Relaxed structures: AlGaP2

One point defect at a time was put into AlGaP2: Ga-on-Al antisite; P-on-Ga antisite. The perfect cell has 32 atoms. Its lattice was held, and the atoms relaxed.

A neutral Ga-on-Al antisite in AlGaP2 (P-4m2), 32-atom cell, relaxed in PBE:
{"group": "I-42m", "cell": {"a": 11.022, "c": 11.003}, "sites": [["Al", "2b", 0, 0, 0.5], ["Al", "4c", 0, 0.5, 0], ["Al", "8i", 0.25, 0.25, 0.5001], ["Ga", "2a", 0, 0, 0], ["Ga", "16j", 0, 0.2499, 0.75], ["P", "8i", 0.125, 0.125, 0.3756], ["P", "8i", 0.1252, 0.1252, 0.8754], ["P", "16j", 0.125, 0.375, 0.1244]]}

A neutral P-on-Ga antisite in AlGaP2 (P-4m2), 32-atom cell, relaxed in PBE:
{"group": "I-42m", "cell": {"a": 11.022, "c": 11.003}, "sites": [["Al", "16j", 0.0008, 0.2503, 0.7504], ["Ga", "2a", 0, 0, 0], ["Ga", "4c", 0, 0.5, 0], ["Ga", "8i", 0.2495, 0.2495, 0.0012], ["P", "2b", 0, 0, 0.5], ["P", "8i", 0.1251, 0.1251, 0.8747], ["P", "8i", 0.1271, 0.1271, 0.3724], ["P", "16j", 0.1247, 0.375, 0.1258]]}
